Relaxed structures: Y3CuO6

Films of Y3CuO6 with (110) faces were cut to different thicknesses. Each has the bulk's composition, and bare surfaces. Indices refer to the conventional cell of the ordered crystal (P-1). The in-plane lattice was held at the bulk's, and all atoms relaxed.

Y3CuO6 (P-1), relaxed in HSE06:
{"group": "P-1", "cell": {"a": 3.563, "b": 5.38, "c": 6.835, "alpha": 90.96, "beta": 102.14, "gamma": 91.47}, "sites": [["Cu", "1b", 0, 0, 0.5], ["O", "2i", 0.1192, 0.807, 0.3011], ["O", "2i", 0.1503, 0.291, 0.3904], ["O", "2i", 0.4794, 0.7424, 0.9777], ["Y", "1a", 0, 0, 0], ["Y", "2i", 0.3917, 0.4676, 0.7306]]}

The (110) surface of Y3CuO6 (P-1), 5.8 Å film, relaxed in HSE06:
20
Lattice="6.835 0.003 0 -0.6621 6.4954 0 0 0 18.4148" pbc="T T F"
O 2.135 3.763 6.894
O 0.628 0.217 7.053
O 4.299 2.7 7.487
Y 2.182 1.686 7.641
Cu 3.591 4.41 7.748
Y 0.366 4.693 7.775
Y 5.564 0.944 7.997
O 2.71 6.097 8.108
O 0.261 2.398 8.524
O 5.098 5.156 8.537
O 2.721 1.947 9.877
O 0.723 4.702 9.891
O 5.109 1.007 10.307
Y 2.255 6.159 10.417
Y 0.619 2.407 10.64
Cu 4.229 2.693 10.667
Y 5.637 5.417 10.774
O 3.521 4.403 10.928
O 1.019 0.387 11.362
O 5.684 3.341 11.521

The (110) surface of Y3CuO6 (P-1), 5.8 Å film, relaxed in PBEsol:
20
Lattice="6.7729 0.0001 0 -0.6589 6.4887 0 0 0 18.4148" pbc="T T F"
O 2.117 3.745 6.858
O 0.614 0.219 7.052
O 4.273 2.691 7.501
Y 2.158 1.687 7.643
Cu 3.555 4.402 7.76
Y 0.392 4.702 7.788
Y 5.507 0.938 7.989
O 2.651 6.082 8.118
O 0.252 2.412 8.51
O 5.058 5.16 8.557
O 2.688 1.932 9.858
O 0.72 4.68 9.905
O 5.095 1.01 10.297
Y 2.239 6.154 10.426
Y 0.581 2.39 10.626
Cu 4.191 2.69 10.655
Y 5.587 5.405 10.772
O 3.473 4.401 10.914
O 1.018 0.384 11.363
O 5.628 3.347 11.557

The (110) surface of Y3CuO6 (P-1), 5.8 Å film, relaxed in r2SCAN:
20
Lattice="6.826 0.0038 0 -0.6605 6.5179 0 0 0 18.4148" pbc="T T F"
O 2.133 3.774 6.875
O 0.619 0.215 7.045
O 4.308 2.718 7.494
Y 2.179 1.693 7.629
Cu 3.584 4.429 7.754
Y 0.364 4.705 7.771
Y 5.551 0.945 7.992
O 2.699 6.124 8.103
O 0.261 2.409 8.522
O 5.089 5.179 8.555
O 2.721 1.95 9.86
O 0.723 4.716 9.893
O 5.111 1.005 10.312
Y 2.259 6.184 10.423
Y 0.62 2.42 10.644
Cu 4.226 2.699 10.661
Y 5.631 5.436 10.786
O 3.502 4.411 10.921
O 1.026 0.392 11.37
O 5.677 3.355 11.54

The (110) surface of Y3CuO6 (P-1), 8.6 Å film, relaxed in HSE06:
30
Lattice="6.835 0.003 0 -0.6621 6.4954 0 0 0 21.2915" pbc="T T F"
O 2.287 3.498 6.847
O 0.296 0.089 7.103
Y 2.034 1.401 7.439
O 4.948 3.335 7.526
Y 0.218 4.508 7.728
Cu 3.531 4.492 7.768
O 2.213 5.806 7.904
Y 5.528 1.198 8.195
O 0.5 2.341 8.498
O 4.457 5.548 9.049
O 3.317 1.558 9.418
O 0.438 4.702 9.902
Y 2.324 5.913 10.246
O 5.701 1.432 10.427
Y 0.877 2.568 10.646
Cu 4.295 2.57 10.646
O 2.889 3.707 10.865
Y 5.603 5.722 11.045
O 1.317 0.434 11.39
O 5.273 3.582 11.873
O 3.47 6.087 12.242
O 1.254 2.795 12.794
Y 3.062 3.941 13.096
O 5.714 5.829 13.388
Cu 5.058 0.648 13.523
Y 1.536 0.628 13.564
O 3.642 1.805 13.766
Y -0.28 3.736 13.852
O 1.458 5.047 14.189
O 6.302 1.641 14.445

The (110) surface of Y3CuO6 (P-1), 8.6 Å film, relaxed in PBEsol:
30
Lattice="6.7729 0.0001 0 -0.6589 6.4887 0 0 0 21.2915" pbc="T T F"
O 2.197 3.539 6.846
O 0.28 0.11 7.109
Y 2.004 1.436 7.445
O 4.866 3.313 7.529
Y 0.178 4.524 7.743
Cu 3.472 4.502 7.777
O 2.181 5.845 7.905
Y 5.448 1.194 8.197
O 0.462 2.361 8.503
O 4.428 5.536 9.049
O 3.242 1.563 9.419
O 0.435 4.699 9.903
Y 2.298 5.91 10.244
O 5.645 1.394 10.429
Y 0.868 2.565 10.646
Cu 4.254 2.565 10.646
O 2.864 3.737 10.863
Y 5.552 5.708 11.047
O 1.301 0.431 11.388
O 5.267 3.568 11.873
O 3.422 6.082 12.242
O 1.274 2.769 12.788
Y 3.061 3.936 13.094
O 5.669 5.773 13.387
Y 1.558 0.606 13.549
Cu 5.037 0.628 13.515
O 3.643 1.817 13.763
Y -0.268 3.694 13.847
O 1.456 5.02 14.183
O 6.312 1.591 14.446

The (110) surface of Y3CuO6 (P-1), 8.6 Å film, relaxed in r2SCAN:
30
Lattice="6.826 0.0038 0 -0.6605 6.5179 0 0 0 21.2915" pbc="T T F"
O 2.244 3.54 6.839
O 0.282 0.099 7.087
Y 2.022 1.428 7.425
O 4.915 3.339 7.517
Y 0.189 4.536 7.723
Cu 3.51 4.519 7.764
O 2.209 5.858 7.893
Y 5.497 1.2 8.186
O 0.476 2.358 8.492
O 4.462 5.561 9.042
O 3.285 1.572 9.416
O 0.439 4.72 9.898
Y 2.321 5.937 10.242
O 5.687 1.416 10.428
Y 0.876 2.577 10.646
Cu 4.289 2.579 10.646
O 2.891 3.742 10.863
Y 5.597 5.739 11.049
O 1.313 0.434 11.394
O 5.294 3.586 11.876
O 3.456 6.115 12.25
O 1.276 2.797 12.8
Y 3.082 3.959 13.106
O 5.709 5.818 13.399
Cu 5.068 0.64 13.528
Y 1.564 0.618 13.568
O 3.664 1.819 13.774
Y -0.27 3.726 13.867
O 1.47 5.055 14.204
O 6.335 1.618 14.453

The (110) surface of Y3CuO6 (P-1), 11.5 Å film, relaxed in HSE06:
40
Lattice="6.835 0.003 0 -0.6621 6.4954 0 0 0 24.1682" pbc="T T F"
O 2.287 3.481 6.838
O 0.304 0.092 7.127
Y 2.031 1.41 7.492
O 4.973 3.339 7.483
Y 0.222 4.497 7.717
Cu 3.545 4.477 7.74
O 2.22 5.781 7.889
Y 5.539 1.213 8.197
O 0.498 2.35 8.562
O 4.466 5.522 9.039
O 3.404 1.544 9.351
O 0.442 4.709 9.893
Y 2.358 5.881 10.178
O 5.662 1.407 10.464
Cu 4.265 2.567 10.641
Y 0.742 2.616 10.76
O 2.828 3.661 10.898
Y 5.656 5.743 10.998
O 1.386 0.484 11.213
O 5.264 3.598 11.849
O 3.433 6.073 12.319
O 1.138 2.689 12.956
Y 3.041 3.928 13.17
O 5.868 6.01 13.27
Y 1.781 0.557 13.408
Cu 5.094 0.609 13.527
O 3.697 1.769 13.704
Y 6.339 3.79 13.99
O 1.42 4.959 14.275
O 5.955 1.632 14.817
O 4.23 4.149 15.129
O 2.026 0.823 15.606
Y 3.82 1.963 15.971
O -0.358 3.888 16.279
Cu 5.152 5.194 16.428
Y 1.64 5.171 16.451
Y 0.493 1.763 16.676
O 3.723 6.332 16.685
O 2.22 3.081 17.041
O -0.425 6.187 17.33

The (110) surface of Y3CuO6 (P-1), 11.5 Å film, relaxed in PBEsol:
40
Lattice="6.7729 0.0001 0 -0.6589 6.4887 0 0 0 24.1682" pbc="T T F"
O 2.186 3.524 6.842
O 0.28 0.114 7.132
Y 1.991 1.447 7.499
O 4.887 3.321 7.488
Y 0.169 4.515 7.738
Cu 3.477 4.49 7.751
O 2.178 5.823 7.891
Y 5.454 1.211 8.201
O 0.453 2.369 8.578
O 4.431 5.513 9.039
O 3.334 1.544 9.347
O 0.426 4.715 9.9
Y 2.321 5.885 10.179
O 5.588 1.374 10.472
Cu 4.209 2.568 10.639
Y 0.7 2.623 10.773
O 2.781 3.688 10.89
Y 5.589 5.741 11.01
O 1.355 0.495 11.212
O 5.239 3.591 11.85
O 3.374 6.066 12.318
O 1.144 2.673 12.956
Y 3.024 3.916 13.158
O 5.833 5.969 13.278
Y 1.8 0.545 13.395
Cu 5.064 0.6 13.53
O 3.685 1.795 13.696
Y 6.292 3.772 13.989
O 1.415 4.942 14.269
O 5.939 1.625 14.821
O 4.183 4.144 15.13
O 2.046 0.8 15.59
Y 3.818 1.958 15.967
O -0.337 3.834 16.278
Y 1.671 5.142 16.431
Cu 5.136 5.167 16.417
Y 0.509 1.721 16.669
O 3.726 6.336 16.681
O 2.22 3.054 17.037
O -0.345 6.133 17.326

The (110) surface of Y3CuO6 (P-1), 11.5 Å film, relaxed in r2SCAN:
40
Lattice="6.826 0.0038 0 -0.6605 6.5179 0 0 0 24.1682" pbc="T T F"
O 2.238 3.523 6.827
O 0.285 0.102 7.105
Y 2.014 1.438 7.472
O 4.937 3.346 7.471
Y 0.188 4.526 7.71
Cu 3.519 4.505 7.733
O 2.209 5.834 7.873
Y 5.505 1.215 8.183
O 0.47 2.366 8.554
O 4.466 5.538 9.028
O 3.373 1.556 9.341
O 0.434 4.731 9.887
Y 2.347 5.91 10.172
O 5.638 1.396 10.464
Cu 4.249 2.58 10.634
Y 0.724 2.629 10.758
O 2.815 3.693 10.886
Y 5.639 5.767 11.003
O 1.373 0.491 11.211
O 5.269 3.609 11.849
O 3.418 6.097 12.319
O 1.147 2.693 12.957
Y 3.048 3.939 13.165
O 5.872 6.013 13.282
Y 1.797 0.555 13.41
Cu 5.098 0.608 13.534
O 3.709 1.792 13.704
Y 6.339 3.796 13.996
O 1.426 4.971 14.281
O 5.974 1.632 14.827
O 4.221 4.168 15.141
O 2.051 0.819 15.614
Y 3.842 1.973 15.985
O -0.349 3.868 16.295
Cu 5.168 5.2 16.436
Y 1.673 5.176 16.458
Y 0.507 1.746 16.696
O 3.749 6.36 16.697
O 2.236 3.082 17.063
O -0.378 6.179 17.341
